Relaxed structures: Zn2SiO4

In Zn2SiO4, one Zn atom in 8 (site 3 of 3) was replaced by Mg or Pb. All runs used one cell of 28 atoms, in which the atoms and the lattice relaxed.

Mg substituting for Zn (site 3 of 3) in Zn2SiO4 (Imma), 1 in 8, relaxed in HSE06:
28
Lattice="5.7439 0 0.007 -2.8668 5.7467 4.1927 2.8771 -5.7467 4.1997" pbc="T T T"
Zn 5.741 0.002 0.025
O 2.881 0.144 2.035
Zn 1.439 -1.454 2.1
Zn 4.311 -1.474 2.103
O -0.004 0.144 2.165
O 2.867 -2.885 2.396
O -0.004 2.875 2.401
Si 0.002 1.39 3.222
Si 0.004 4.366 3.211
Zn 2.879 2.874 3.946
O 1.368 1.415 4.12
O -1.355 4.341 4.12
O 1.36 4.333 4.123
O 7.091 -4.335 4.24
Zn 2.88 0.002 4.182
O 4.407 1.412 4.166
O 4.387 -4.331 4.279
O 1.365 -1.406 4.273
O 4.394 -1.414 4.276
Zn 2.876 -2.873 4.453
Si 5.752 -4.356 5.177
Si 5.75 -1.381 5.188
O 5.758 -2.872 5.998
O 2.887 2.862 6.003
O 5.737 -0.127 6.236
Zn 1.444 1.443 6.296
Mg 4.316 1.432 6.3
O 2.894 -0.127 6.363

Mg substituting for Zn (site 3 of 3) in Zn2SiO4 (Imma), 1 in 8, relaxed in PBEsol:
28
Lattice="5.7443 0 0.0076 -2.8665 5.746 4.1804 2.8777 -5.746 4.188" pbc="T T T"
Zn 5.743 0 0.026
O 2.881 0.13 2.04
Zn 1.439 -1.452 2.094
Zn 4.311 -1.473 2.098
O -0.004 0.13 2.148
O 2.871 -2.88 2.388
O -0.004 2.874 2.374
Si 0.002 1.386 3.209
Si 0.003 4.368 3.198
Zn 2.877 2.874 3.937
O 1.374 1.416 4.115
O -1.362 4.337 4.115
O 1.368 4.331 4.115
O 7.101 -4.333 4.225
Zn 2.879 0 4.17
O 4.399 1.413 4.158
O 4.381 -4.33 4.261
O 1.373 -1.409 4.253
O 4.388 -1.415 4.261
Zn 2.879 -2.872 4.44
Si 5.754 -4.36 5.167
Si 5.752 -1.378 5.178
O 5.76 -2.872 6.002
O 2.885 2.866 5.988
O 5.741 -0.116 6.23
O 2.892 -0.116 6.334
Zn 1.444 1.445 6.278
Mg 4.317 1.434 6.282

Mg substituting for Zn (site 3 of 3) in Zn2SiO4 (Imma), 1 in 8, relaxed in r2SCAN:
28
Lattice="5.7408 0 0.0079 -2.8646 5.7423 4.1774 2.8762 -5.7423 4.1853" pbc="T T T"
Zn 5.739 0 0.026
O 2.88 0.139 2.034
Zn 1.438 -1.452 2.093
Zn 4.309 -1.471 2.097
O -0.004 0.139 2.152
O 2.867 -2.881 2.381
O -0.004 2.873 2.381
Si 0.002 1.389 3.207
Si 0.004 4.362 3.196
Zn 2.876 2.872 3.936
O 1.369 1.415 4.107
O -1.355 4.336 4.107
O 1.362 4.329 4.109
O 7.091 -4.331 4.226
Zn 2.878 0 4.167
O 4.402 1.412 4.153
O 4.384 -4.327 4.264
O 1.367 -1.406 4.256
O 4.391 -1.414 4.261
Zn 2.876 -2.87 4.435
Si 5.75 -4.353 5.163
Si 5.748 -1.38 5.174
O 5.757 -2.87 5.99
O 2.885 2.861 5.99
O 5.736 -0.123 6.221
O 2.893 -0.123 6.335
Zn 1.444 1.443 6.274
Mg 4.314 1.431 6.278

Mg substituting for Zn (site 3 of 3) in Zn2SiO4 (Imma), 1 in 8, relaxed in r2SCAN+rVV10:
28
Lattice="5.7299 0 0.0077 -2.8593 5.7308 4.1604 2.8707 -5.7308 4.1681" pbc="T T T"
Zn 5.728 0 0.025
O 2.875 0.136 2.029
Zn 4.3 -1.469 2.088
Zn 1.435 -1.449 2.084
O -0.004 0.136 2.139
O 2.861 -2.876 2.366
O -0.004 2.867 2.364
Si 0.002 1.386 3.193
Si 0.004 4.354 3.182
Zn 2.871 2.866 3.921
O 1.367 1.413 4.092
O 4.393 1.409 4.138
O -1.354 4.327 4.091
O 1.36 4.319 4.094
O 4.374 -4.318 4.244
O 7.079 -4.321 4.206
O 1.365 -1.404 4.237
O 4.381 -1.412 4.242
Zn 2.872 0 4.151
Zn 2.87 -2.865 4.415
Si 5.739 -4.345 5.143
Si 5.737 -1.377 5.154
O 5.746 -2.864 5.972
O 2.88 2.855 5.971
O 5.725 -0.12 6.2
Zn 1.441 1.441 6.248
O 2.887 -0.12 6.305
Mg 4.306 1.43 6.252

Pb substituting for Zn (site 3 of 3) in Zn2SiO4 (Imma), 1 in 8, relaxed in HSE06:
28
Lattice="5.8426 0 0.0268 -2.9015 5.8877 4.2736 2.9411 -5.8877 4.3004" pbc="T T T"
Si 2.965 1.407 1.061
O 2.878 0.141 2.099
Zn 1.471 -1.457 2.15
Zn 4.392 -1.314 2.164
O 0.063 0.141 2.201
O 0.037 2.908 2.461
O 3.066 -2.752 2.579
Si -0.024 1.407 3.239
Si -0.022 4.406 3.272
O 4.359 1.435 4
Zn 2.845 2.992 3.979
O 1.368 4.488 4.129
O 4.601 -4.463 4.343
O 1.378 -1.515 4.319
Zn 2.837 -0.043 4.294
O 1.281 1.425 4.258
O -1.339 4.372 4.255
Zn -2.797 5.845 4.28
O 4.514 -1.4 4.472
O 7.366 -4.453 4.628
Zn 3.037 -2.896 4.621
Si 5.904 -1.482 5.329
O 2.816 3.136 6.022
O 5.845 -2.979 6.14
O 0.193 -0.319 6.425
O 2.788 -0.319 6.449
Zn 1.49 1.621 6.437
Pb 4.412 1.443 6.451

Pb substituting for Zn (site 3 of 3) in Zn2SiO4 (Imma), 1 in 8, relaxed in PBEsol:
28
Lattice="5.8428 0 0.0278 -2.9008 5.8811 4.2524 2.942 -5.8811 4.2801" pbc="T T T"
Si 2.963 1.403 1.065
Zn 1.471 -1.468 2.14
O 2.875 0.124 2.103
Zn 4.392 -1.312 2.154
O 0.067 0.124 2.177
O 0.041 2.909 2.426
O 3.078 -2.751 2.567
Si -0.021 1.403 3.216
Si -0.025 4.408 3.253
O 4.351 1.438 3.975
Zn 2.839 2.988 3.964
O 1.372 4.489 4.117
O 1.292 1.425 4.239
O -1.347 4.364 4.245
O 4.592 -4.456 4.321
O 1.388 -1.517 4.288
Zn 2.845 -0.041 4.268
Zn -2.804 5.84 4.265
O 4.512 -1.392 4.443
O 7.376 -4.444 4.613
Zn 3.045 -2.893 4.596
Si 5.909 -1.473 5.307
O 2.806 3.13 5.993
O 5.843 -2.972 6.135
O 0.204 -0.303 6.409
O 2.779 -0.303 6.403
Pb 4.413 1.451 6.42
Zn 1.492 1.592 6.406

Pb substituting for Zn (site 3 of 3) in Zn2SiO4 (Imma), 1 in 8, relaxed in r2SCAN:
28
Lattice="5.842 0 0.0286 -2.8998 5.8828 4.2536 2.9421 -5.8828 4.2822" pbc="T T T"
Si 2.964 1.406 1.064
Zn 1.471 -1.46 2.141
O 2.876 0.135 2.099
Zn 4.392 -1.311 2.155
O 0.067 0.135 2.183
O 0.041 2.907 2.437
O 3.073 -2.748 2.565
Si -0.022 1.406 3.218
Si -0.022 4.403 3.255
O 4.355 1.436 3.973
Zn 2.844 2.991 3.965
O 1.368 4.487 4.115
O 1.282 1.424 4.241
O -1.338 4.366 4.24
O 4.602 -4.459 4.324
O 1.381 -1.517 4.296
Zn 2.842 -0.042 4.272
Zn -2.799 5.841 4.264
O 4.516 -1.396 4.45
O 7.371 -4.446 4.62
Zn 3.041 -2.892 4.599
Si 5.906 -1.479 5.31
O 2.811 3.135 5.999
O 5.843 -2.975 6.128
O 0.201 -0.318 6.407
O 2.784 -0.318 6.411
Pb 4.413 1.448 6.423
Zn 1.492 1.607 6.409

Pb substituting for Zn (site 3 of 3) in Zn2SiO4 (Imma), 1 in 8, relaxed in r2SCAN+rVV10:
28
Lattice="5.8301 0 0.0283 -2.8941 5.8691 4.2344 2.936 -5.8691 4.2627" pbc="T T T"
Si 2.958 1.402 1.061
Zn 1.468 -1.458 2.131
Zn 4.383 -1.307 2.145
O 2.867 0.131 2.093
O 0.069 0.131 2.169
O 0.045 2.902 2.419
O 3.068 -2.743 2.548
Si -0.022 1.402 3.201
Si -0.022 4.394 3.239
Zn 2.836 2.983 3.948
O 4.342 1.436 3.95
O 1.366 4.48 4.101
O 1.28 1.421 4.225
O -1.337 4.353 4.224
Zn -2.795 5.826 4.241
O 4.592 -4.448 4.3
O 1.379 -1.517 4.274
Zn 2.837 -0.043 4.256
O 4.506 -1.389 4.425
O 7.36 -4.433 4.604
Zn 3.036 -2.886 4.577
Si 5.894 -1.475 5.286
O 2.804 3.126 5.977
O 5.827 -2.967 6.107
O 0.203 -0.315 6.384
O 2.775 -0.315 6.376
Pb 4.404 1.45 6.394
Zn 1.489 1.596 6.38
